Relaxed structures: MgF2

In strained MgF2, one Mg atom in 8 was replaced by Ag, Sb or Au. All runs used one cell of 24 atoms, in which the atoms and the lattice normal to the strained plane relaxed.

Ag substituting for Mg in MgF2 (P42/mnm), under +1.5% of biaxial strain in the (001) plane, 1 in 8, spin-polarized, relaxed in PBE (VASP):
{"group": "Immm", "cell": {"a": 6.724, "b": 6.724, "c": 12.601}, "sites": [["Ag", "2d", 0, 0.5, 0], ["F", "4g", 0, 0.1858, 0], ["F", "4h", 0, 0.1933, 0.5], ["F", "8l", 0, 0.1974, 0.2492], ["F", "8m", 0.1964, 0.5, 0.3781], ["F", "8m", 0.2077, 0.5, 0.1426], ["Mg", "2b", 0, 0.5, 0.5], ["Mg", "4i", 0, 0, 0.1299], ["Mg", "4i", 0, 0, 0.3735], ["Mg", "4j", 0, 0.5, 0.2553]]}

Sb substituting for Mg in MgF2 (P42/mnm), under +1.5% of biaxial strain in the (001) plane, 1 in 8, spin-polarized, relaxed in PBE (VASP):
{"group": "Immm", "cell": {"a": 6.724, "b": 6.724, "c": 12.926}, "sites": [["F", "4g", 0, 0.1751, 0], ["F", "4h", 0, 0.193, 0.5], ["F", "8l", 0, 0.1967, 0.25], ["F", "8m", 0.1963, 0.5, 0.3805], ["F", "8m", 0.205, 0.5, 0.1535], ["Mg", "2b", 0, 0.5, 0.5], ["Mg", "4i", 0, 0, 0.1316], ["Mg", "4i", 0, 0, 0.3729], ["Mg", "4j", 0, 0.5, 0.2624], ["Sb", "2d", 0, 0.5, 0]]}

Au substituting for Mg in MgF2 (P42/mnm), under +1.5% of biaxial strain in the (001) plane, 1 in 8, spin-polarized, relaxed in PBE (VASP):
{"group": "C2/m", "cell": {"a": 14.227, "b": 6.724, "c": 6.724, "beta": 116.89}, "sites": [["Au", "2b", 0, 0.5, 0], ["F", "4g", 0, 0.1818, 0], ["F", "4h", 0, 0.3075, 0.5], ["F", "4i", 0.1208, 0, 0.815], ["F", "4i", 0.1212, 0, 0.4231], ["F", "4i", 0.1382, 0.5, 0.9401], ["F", "4i", 0.1544, 0.5, 0.3748], ["F", "8j", 0.2492, 0.1977, 0.2359], ["Mg", "2c", 0, 0, 0.5], ["Mg", "4i", 0.1266, 0.5, 0.6299], ["Mg", "4i", 0.1305, 0, 0.1288], ["Mg", "4i", 0.2427, 0, 0.7391]]}
